Relaxed structures from a DFT study of O on N's site in Si3N4 (P31c)

They can include metastable forms and reference structures, such as a clean host or a free molecule. Learned potentials proposed many of the starting structures, and made any amorphous part.

A periodic cell (N47OSi36, charge -1), relaxed in DD-RSH-CAM:
84
Lattice="3.8763 -6.7139 5.6197 -7.7525 0 5.6197 -3.8763 -6.7139 -5.6197" pbc="T T T"
N -3.856 -6.709 -3.961
N -2.66 -8.856 -2.626
N -6.31 -6.681 -2.591
N -2.637 -4.609 -2.6
N -1.659 -11.131 -1.296
N -5.03 -9.329 -1.286
N -8.767 -6.405 -1.258
N -5.55 -4.389 -1.282
N -1.166 -2.614 -1.28
Si -3.559 -8.442 -1.207
N -3.865 -6.741 -1.153
N -1.047 -6.418 -1.247
Si -5.495 -6.132 -1.16
Si -2.573 -5.593 -1.159
Si -1.372 -10.003 -0.024
Si -6.184 -9.679 -0.027
O -2.642 -8.963 0.039
Si -7.96 -7.28 0.01
Si -5.232 -3.24 -0.011
Si -2.311 -2.862 0.001
Si -0.251 -7.271 0.055
N -6.326 -6.742 0.213
N -2.712 -4.543 0.192
N -1.192 -10.788 1.526
N -5.565 -9.049 1.513
N -8.776 -7.02 1.535
N -5.086 -4.056 1.514
N -1.654 -2.308 1.522
Si 0.289 -11.718 1.641
Si -10.299 -7.837 1.622
Si -5.494 -7.304 1.636
N -0.962 -7.028 1.601
N -3.914 -6.64 1.633
Si -3.613 -4.938 1.63
Si -1.596 -0.588 1.658
Si -2.479 -7.282 2.416
N -3.873 -11.194 2.519
N -7.776 -4.488 2.522
N 0.01 -4.457 2.493
Si -4.084 -12.873 2.835
Si -2.324 -10.501 2.817
Si -5.233 -10.167 2.796
Si -7.987 -6.176 2.83
Si -6.207 -3.831 2.811
Si 1.588 -3.834 2.792
Si -9.114 -3.445 2.815
Si -1.358 -3.437 2.808
Si -0.143 -6.133 2.86
N -6.49 -11.351 2.985
N -6.353 -6.702 3.023
N 1.489 -6.672 3.02
N -2.703 -4.463 3.007
N -6.564 -2.148 3.024
N -2.753 -8.859 3.087
Si -2.518 -5.782 4.208
N -5.594 -4.409 4.336
Si -6.428 -12.307 4.434
N -5.097 -9.385 4.359
Si -3.652 -8.457 4.522
N -0.809 -6.235 4.468
Si -5.545 -6.147 4.464
Si 2.284 -6.143 4.452
Si -7.433 -1.711 4.451
N -3.975 -6.769 4.558
N -7.802 -8.948 5.329
N -0.002 -8.913 5.334
N -3.865 -2.246 5.314
Si -6.237 -9.607 5.63
Si -5.202 -3.291 5.607
Si -0.16 -7.216 5.669
N -2.697 -4.643 5.734
N -6.598 -11.29 5.821
N -6.365 -6.751 5.848
N -6.48 -2.114 5.82
N -2.641 -8.823 5.854
N 1.498 -6.76 5.852
N -5.025 -4.115 7.134
N -5.586 -9.039 7.151
Si -5.494 -7.297 7.247
N -0.999 -7.035 7.191
Si -3.533 -5.039 7.183
Si -2.543 -7.836 7.271
N -3.863 -6.734 7.276
N -3.847 -6.727 10.083
